Orthorhombic Ti2SSeTe2 from first principles

This crystal was modelled from Sn2SSeTe2 (C2; itself made from SnS2 by substitution) by replacing Sn by Ti.

How was it computed?
We optimised the atoms and lattice with plane-wave PBEsol in our DFT code, keeping the symmetry. We then ran the hybrid HSE06 (VASP) on the result.

Computing times, on virtual CPUs of a shared AMD EPYC server
Method | k-points | One run
PBEsol (our DFT code) | 7×7×8 | 77 s on 1 CPU
HSE06 (VASP) | 4×4×5 | not given
PBEsol+DMFT (w2dynamics) | 10×10×10 | not given
One run is the wall time to compute the 6-atom cell from scratch, at fixed geometry with those k-points, plus any analysis of its bands, orbitals and charges, which differs between methods. DMFT's k-points and times are for primitive cells, which can have fewer atoms, and one run covers its bands and all the iterations of its loop.

An atom moved by 0.8 Å as the cell relaxed, so its bonds may not be those that it was built with. The cell's proportions changed by 54% as it relaxed. Spin-orbit coupling is left out of the properties listed below, though the crystal holds Te. The formation energy's elemental references include the S8 molecule.

Where are the atoms?
The crystal is orthorhombic (Imm2). Its primitive cell in JSON:
{"lattice_angstrom": [[5.9262, -3.5799, 1.5518], [5.9262, 3.5799, 1.5518], [-1.7635, 0.0, 2.9426]], "species": ["S", "Se", "Ti", "Ti", "Te", "Te"], "fractional": [[0.9978, 0.0022, 0.0], [0.5857, 0.4143, 0.5], [0.9801, 0.2637, 0.6219], [0.7363, 0.0199, 0.3781], [0.4449, 0.9949, 0.7199], [0.0051, 0.5551, 0.2801]]}

What does the calculation predict?
Property | Method and value
Band gap (eV) | PBEsol gives 0.15, HSE06 gives 0.23
Formation energy (eV/atom) | PBEsol gives −0.854
Volume per atom (Å³) | PBEsol gives 24.07
Bulk modulus (GPa) | PBEsol gives 42

r2SCAN in the program VASP has no result, as its relaxation didn't settle in 14 steps. r2SCAN in our DFT code has no result, as its relaxation didn't settle in 14 steps. Dynamical mean-field theory (PBEsol+DMFT in w2dynamics; U = 3.7 eV and J = 0.57 eV on Ti d; a static U of 3 eV on S p and 3 eV on Se p and 2 eV on Te p) describes the paramagnet at 600 K. Such results depend on U and J, and a gap is typically 0.6 eV off. The paramagnet is an insulator, whose states are 37% Ti d just below the gap and 75% just above. It has a gap of about 0.2 eV and no large unscreened d moment.

What is known of its stability?
At 0 K, PBEsol finds no imaginary vibration at the zone centre.